Trigonal Al3B2P3As2 from first principles

The starting structure is that of AlP (F-43m), with 2/5 of the P replaced by As and 2/5 of the Al replaced by B in one ordered arrangement.

How was it computed?
r2SCAN: meta-GGA DFT (VASP), gave the structure
HSE06: hybrid DFT (VASP), at the r2SCAN geometry

Computing times, on virtual CPUs of a shared Intel Xeon server
Method | k-points | One run
r2SCAN (VASP) | 8×8×8 | 3.5 min on 2 CPUs
mTASK (VASP) | 8×8×8 | 4.6 min on 1 CPU
M05 (VASP) | 5×5×5 | 11 min on 16 CPUs
HSE06 (VASP) | 8×8×8 | 37 min on 16 CPUs
One run is the wall time to compute the 10-atom cell from scratch, at fixed geometry with those k-points, plus any analysis of its bands, orbitals and charges, which differs between methods. HSE06 (VASP) takes its exact exchange from every second k-point along each axis.

The formation energy's elemental references include orthorhombic P.

Where are the atoms?
{"space_group": "R3m (No. 160, hexagonal axes)", "abc_angstrom": [3.669, 3.669, 45.77], "angles": [90, 90, 120], "sites": [["B", "3a", 0, 0, 0.4046], ["B", "3a", 0, 0, 0.7936], ["Al", "3a", 0, 0, 0.0039], ["Al", "3a", 0, 0, 0.1954], ["Al", "3a", 0, 0, 0.5997], ["P", "3a", 0, 0, 0.7511], ["P", "3a", 0, 0, 0.5483], ["P", "3a", 0, 0, 0.9526], ["As", "3a", 0, 0, 0.3591], ["As", "3a", 0, 0, 0.1416]]}

What does the calculation predict?
Property | r2SCAN | HSE06
Band gap (eV) | 0.84 | 1.24
Formation energy (eV/atom) | −0.313 | n/a
Volume per atom (Å³) | 17.79 | n/a

In r2SCAN the valence edge is mainly As p. M05 typically makes a semiconductor's gap 0.8 eV too wide. The hybrid M05 in the program VASP disagrees on the band gap, giving 2.05 eV. PBEsol in the program VASP disagrees on the band gap, giving 0.31 eV. mBJ in the program VASP has no result, as it failed a test of convergence.

What is known of its stability?
At 0 K, the machine-learned potential PET-MAD-S 1.6 finds no imaginary vibration in a supercell of 40 atoms.